Relaxed structures: Ag2O3

A uniaxial stress strained Ag2O3 along [001]. Positive strain is tensile. The atoms and the rest of the lattice relaxed, so that the only stress is the imposed one.

Ag2O3 (Fdd2), relaxed in PBE (VASP):
{"group": "Fdd2", "cell": {"a": 10.584, "b": 12.953, "c": 3.851}, "sites": [["Ag", "16b", 0.1167, 0.2966, 0.9998], ["O", "8a", 0, 0, 0.425], ["O", "16b", 0.016, 0.1677, 0.8769]]}

Ag2O3 (Fdd2), +0.8% uniaxial strain along [001], relaxed in PBE (VASP):
{"group": "Fdd2", "cell": {"a": 10.566, "b": 12.921, "c": 3.881}, "sites": [["Ag", "16b", 0.1166, 0.2035, 0.5003], ["O", "8a", 0, 0, 0.5734], ["O", "16b", 0.0155, 0.3324, 0.6239]]}

Ag2O3 (Fdd2), +1.6% uniaxial strain along [001], relaxed in PBE (VASP):
{"group": "Fdd2", "cell": {"a": 10.548, "b": 12.889, "c": 3.912}, "sites": [["Ag", "16b", 0.1165, 0.2965, 0.9996], ["O", "8a", 0, 0, 0.4283], ["O", "16b", 0.015, 0.1676, 0.8754]]}

Ag2O3 (Fdd2), +2.4% uniaxial strain along [001], relaxed in PBE (VASP):
{"group": "Fdd2", "cell": {"a": 10.53, "b": 12.857, "c": 3.943}, "sites": [["Ag", "16b", 0.1164, 0.2036, 0.5004], ["O", "8a", 0, 0, 0.57], ["O", "16b", 0.0145, 0.3325, 0.6254]]}

Ag2O3 (Fdd2), +2.4% uniaxial strain along [001], other dimensions held, relaxed in PBE (VASP):
{"group": "Fdd2", "cell": {"a": 10.584, "b": 12.953, "c": 3.943}, "sites": [["Ag", "16b", 0.1162, 0.2036, 0.5003], ["O", "8a", 0, 0, 0.567], ["O", "16b", 0.0157, 0.3323, 0.6271]]}
